Computed properties of CrReO6 (P4mm)

This crystal was modelled from WMoO6 (P4mm; itself made from WO3 by substitution) by replacing W by Cr, then replacing Mo by Re.

Method
The geometry is from PBEsol (VASP, 520 eV cutoff) under symmetry constraints. Values from the machine-learned potential PET-OMat-S follow a separate relaxation.

Computing times, on virtual CPUs of a shared server
Method | k-points | One run
PBEsol (VASP) | 8×8×10 | 2.8 min on 2 CPUs
TPSS (VASP) | 8×8×10 | 5.1 min on 2 CPUs
PET-OMat-S | n/a | under 1 s on 1 CPU
One run is the wall time to compute the 8-atom cell from scratch, at fixed geometry with those k-points, plus any analysis of its bands, orbitals and charges, which differs between methods.

A machine-learned potential finds that this structure, once disturbed, distorts and gains at least 21 meV per atom. The properties listed below are for a state with no moment on Cr. The density of states is a broadened average over interpolated bands, and can be 20% or more from the value at the Fermi level itself.

Structure
The crystal is tetragonal, P4mm (No. 99), with a = 5.129 Å, c = 3.858 Å. Its sites are O 1b (1/2, 1/2, 0.487), 1a (0, 0, 0.491), 4d (0.245, 0.245, 0.999); Re 1b (1/2, 1/2, 0.947); Cr 1a (0, 0, 0.078).

Properties
Formation energy (eV/atom): PBEsol gives −1.583
Volume per atom (Å³): PBEsol gives 12.69, PET-OMat-S gives 14.91
Bulk modulus (GPa): PET-OMat-S gives 44
Density of states at E_F (states/eV per atom): PBEsol gives 0.27

It has no band gap in PBEsol, and the states at the Fermi level are mainly Cr d, O p and Re d. Local-orbital PBE in the program CP2K has no result, as it relaxes the crystal to another structure.

Stability
At 0 K, PET-OMat-S finds it unstable, with imaginary vibration at the zone centre (down to 137i cm⁻¹).